Monoclinic Ti2Nb3CrN6 from first principles

Ti2Nb3CrN6 was built from Ti2Nb3VN6 (Cm; itself made from TiN by substitution) by replacing V by Cr.

Quantum ESPRESSO relaxed the cell in PBE, with GBRV 1.5 ultrasoft PBE pseudopotentials, cutoffs of 40 Ry for the orbitals and 320 Ry for the density, and Gaussian smearing of 0.1 eV. A copy was also relaxed with the machine-learned potential PET-OMat-S.

Computing times, on virtual CPUs of a shared Intel Xeon (Granite Rapids) server
Method | k-points | One run
PBE (Quantum ESPRESSO) | 9×9×6 | 6.5 min on 16 CPUs
HSE06 (our DFT code) | 5×5×3 | not given
PET-OMat-S | n/a | under 1 s on 1 CPU
One run is the wall time to compute the 12-atom cell from scratch, at fixed geometry with those k-points, plus any analysis of its bands, orbitals and charges, which differs between methods.

The density of states is a broadened average over interpolated bands, and can be 20% or more from the value at the Fermi level itself. The spins were started parallel, and another order may lie lower.

The crystal is monoclinic (Cm). Its primitive cell in extended XYZ format, in Å:
12
Lattice="-2.1677 -4.8412 0.0037 2.1677 -4.8412 0.0037 0 1.9187 5.7788" pbc="T T T"
N 0 -3.833 2.923
N 0 -7.73 0.91
N 0 -2.928 5.726
N 0 -0.083 4.84
N 0 -6.719 3.899
N 0 -1.062 1.962
Ti 0 -1.918 3.877
Ti 0 -2.901 0.919
Cr 0 -4.808 4.798
Nb 0 -0.041 0.002
Nb 0 0.928 2.93
Nb 0 -5.805 1.923

Property | PBE | PET-OMat-S
Formation energy (eV/atom) | −1.148 | −1.126
Spin moment per atom (μB) | 0.15 | n/a
Volume per atom (Å³) | 10.11 | 10.25
Bulk modulus (GPa) | n/a | 260
Density of states within 0.4 eV of E_F (states/eV per atom) | 0.50 | n/a

It has no band gap in PBE, and the states at the Fermi level are mainly Nb d and Ti d.

At 0 K, PET-OMat-S finds it unstable, with imaginary vibration in a supercell of 48 atoms (down to 29i cm⁻¹).